NbVNi4 (Pmmn)

This crystal was derived from VNi2 (Immm) by making a 2 + 2 superlattice of V and Mo (100) planes, then replacing Mo by Nb.

r2SCAN: meta-GGA DFT (our DFT code), gave the structure
HSE06: hybrid DFT (our DFT code), at the r2SCAN geometry
PBEsol: plane-wave DFT (VASP), relaxed for itself
PET-OMat-S: machine-learned potential, relaxed for itself

Computing times, on virtual CPUs of a shared AMD EPYC server
Method | k-points | One run
r2SCAN (our DFT code) | 8×6×4 | 1.9 min on 1 CPU
r2SCAN (VASP) | 8×6×4 | not given
PBEsol (VASP) | 8×6×4 | not given
r2SCAN (our DFT code, second run) | 8×6×4 | 70 s on 1 CPU
mTASK (VASP) | 8×6×4 | not given
HISS (our DFT code) | 8×6×4 | 2.4 min on 8 CPUs
HSE06 (our DFT code) | 8×6×4 | 2.4 min on 8 CPUs
PET-OMat-S | n/a | under 1 s on 1 CPU
PBEsol+DMFT (w2dynamics) | 10×8×4 | not given
One run is the wall time to compute the 12-atom cell from scratch, at fixed geometry with those k-points, plus any analysis of its bands, orbitals and charges, which differs between methods. DMFT's k-points and times are for primitive cells, which can have fewer atoms, and one run covers its bands and all the iterations of its loop.

The properties listed below are for a state with no moment on Ni. HSE06 tends to make a metal's bands too wide and its moments too large, so a GGA is often nearer to measurement. The density of states is a broadened average over interpolated bands, and can be 20% or more from the value at the Fermi level itself.

Method | Formation energy (eV/atom) | Volume per atom (Å³) | Bulk modulus (GPa) | Density of states within 0.4 eV of E_F (states/eV per atom)
r2SCAN | −0.209 | 11.96 | n/a | 0.80
HSE06 | n/a | n/a | n/a | 0.57
PBEsol | −0.254 | 11.81 | n/a | 0.83
PET-OMat-S | −0.213 | 12.29 | 196 | n/a

It has no band gap in r2SCAN, and the states at the Fermi level are mainly Ni d and V d. It has none in HISS or HSE06 either. Dynamical mean-field theory (PBEsol+DMFT in w2dynamics; U = 3 eV and J = 0.48 eV on Nb d; U = 8.5 eV and J = 0.93 eV on Ni d; U = 4.9 eV and J = 0.64 eV on V d) describes the paramagnet at 600 K. Such results depend on U and J. The paramagnet is a Fermi liquid. It has a mass enhancement of 1.4 and no large unscreened d moment.

At 0 K, PET-OMat-S finds no imaginary vibration in a supercell of 48 atoms.

The crystal is orthorhombic (Pmmn). Its primitive cell in extended XYZ format, in Å:
12
Lattice="0 3.5723 0 0 0 5.2111 7.7081 0 0" pbc="T T T"
Nb 0 0 0.001
Nb 3.854 1.786 1.302
V 0 0 2.611
V 3.854 1.786 3.903
Ni 2.556 0 5.16
Ni 2.527 0 2.646
Ni 6.41 1.786 1.353
Ni 6.381 1.786 3.868
Ni 5.152 0 5.16
Ni 5.181 0 2.646
Ni 1.298 1.786 1.353
Ni 1.327 1.786 3.868